Relaxed structures: Si2CGe

Films of Si2CGe with (10-10) faces were cut to different thicknesses. Each has the bulk's composition, and bare surfaces. Indices refer to the conventional cell of the ordered crystal (P63mc). The in-plane lattice was held at the bulk's, and all atoms relaxed.

Si2CGe (P63mc), relaxed in PBEsol (GPAW):
{"group": "P6_3mc", "cell": {"a": 3.411, "c": 11.924}, "sites": [["C", "2a", 0, 0, 0.0005], ["Ge", "2b", "1/3", "2/3", 0.2577], ["Si", "2a", 0, 0, 0.1603], ["Si", "2b", "1/3", "2/3", 0.4574]]}

The (10-10) surface of Si2CGe (P63mc), 5.9 Å film, relaxed in PBEsol (GPAW):
16
Lattice="3.4115 0 0 0 11.9239 0 0 0 17.9164" pbc="T T F"
Ge 0 2.801 5.845
Si 1.706 3.929 7.268
Si 1.706 10.152 7.305
Si 0 0.962 7.411
C 1.706 5.714 7.581
C 1.706 0.058 7.783
Si 0 6.322 8.153
Ge 0 8.791 8.385
Ge 1.706 2.829 9.531
Si 1.706 0.36 9.763
C 0 6.02 10.133
C 0 11.676 10.335
Si 1.706 6.924 10.505
Si 0 4.19 10.611
Si 0 9.891 10.649
Ge 1.706 8.763 12.071

The (10-10) surface of Si2CGe (P63mc), 8.8 Å film, relaxed in PBEsol (GPAW):
24
Lattice="3.4115 0 0 0 11.9239 0 0 0 20.8662" pbc="T T F"
Ge 0 2.761 5.783
Si 1.706 10.428 6.874
Si 0 0.6 7.055
Si 1.706 3.934 7.269
C 1.706 5.684 7.772
C 1.706 0.086 7.95
Ge 0 8.878 8.115
Si 0 6.31 8.382
Ge 1.706 2.904 9.466
Si 1.706 0.54 9.752
C 0 5.94 10.302
Si 0 10.027 10.252
Si 0 4.066 10.614
C 0 11.902 10.564
Si 1.706 6.502 11.114
Ge 1.706 8.866 11.4
Si 0 0.348 12.484
Ge 0 2.916 12.751
C 1.706 6.048 12.916
C 1.706 11.646 13.094
Si 1.706 9.896 13.598
Si 0 6.562 13.811
Si 1.706 4.466 13.992
Ge 0 8.723 15.083

The (10-10) surface of Si2CGe (P63mc), 11.8 Å film, relaxed in PBEsol (GPAW):
32
Lattice="3.4115 0 0 0 11.9239 0 0 0 23.816" pbc="T T F"
Ge 0 2.81 5.779
Si 1.706 10.466 6.827
Si 0 0.619 7.086
Si 1.706 4.024 7.234
C 1.706 5.727 7.894
C 1.706 0.074 7.982
Ge 0 8.901 8.051
Si 0 6.373 8.494
Ge 1.706 2.873 9.364
Si 1.706 0.503 9.784
Si 0 9.942 10.219
Si 0 4.059 10.417
C 0 5.947 10.445
C 0 11.824 10.632
Si 1.706 6.416 11.341
Ge 1.706 8.823 11.376
Ge 0 2.861 12.44
Si 0 0.454 12.475
C 1.706 5.862 13.184
Si 1.706 10.021 13.399
C 1.706 11.908 13.371
Si 1.706 3.98 13.597
Si 0 6.465 14.032
Ge 0 8.835 14.452
Si 1.706 0.411 15.322
Ge 1.706 2.939 15.765
C 0 6.036 15.834
C 0 11.689 15.922
Si 0 9.986 16.581
Si 1.706 6.581 16.73
Si 0 4.504 16.989
Ge 1.706 8.772 18.037

The (10-10) surface of Si2CGe (P63mc), 14.7 Å film, relaxed in PBEsol (GPAW):
40
Lattice="3.4115 0 0 0 11.9239 0 0 0 26.7658" pbc="T T F"
Ge 0 2.846 5.798
Si 1.706 10.508 6.797
Si 0 0.631 7.11
Si 1.706 4.09 7.207
C 1.706 0.079 8.008
C 1.706 5.756 7.958
Ge 0 8.919 7.993
Si 0 6.411 8.553
Ge 1.706 2.876 9.289
Si 1.706 0.51 9.814
Si 0 9.943 10.154
Si 0 4.078 10.341
C 0 5.96 10.531
C 0 11.81 10.666
Ge 1.706 8.839 11.299
Si 1.706 6.447 11.429
Ge 0 2.827 12.318
Si 0 0.412 12.51
C 1.706 5.878 13.312
Si 1.706 3.964 13.415
Si 1.706 9.926 13.351
C 1.706 11.84 13.454
Si 0 6.374 14.255
Ge 0 8.789 14.448
Si 1.706 0.485 15.337
Ge 1.706 2.877 15.467
C 0 5.848 16.1
C 0 11.922 16.235
Si 0 10.04 16.425
Si 0 3.981 16.612
Si 1.706 6.472 16.952
Ge 1.706 8.838 17.477
Si 0 0.449 18.212
Ge 0 2.957 18.772
C 1.706 6.041 18.757
C 1.706 11.718 18.807
Si 1.706 10.052 19.559
Si 0 6.593 19.656
Si 1.706 4.546 19.969
Ge 0 8.808 20.968
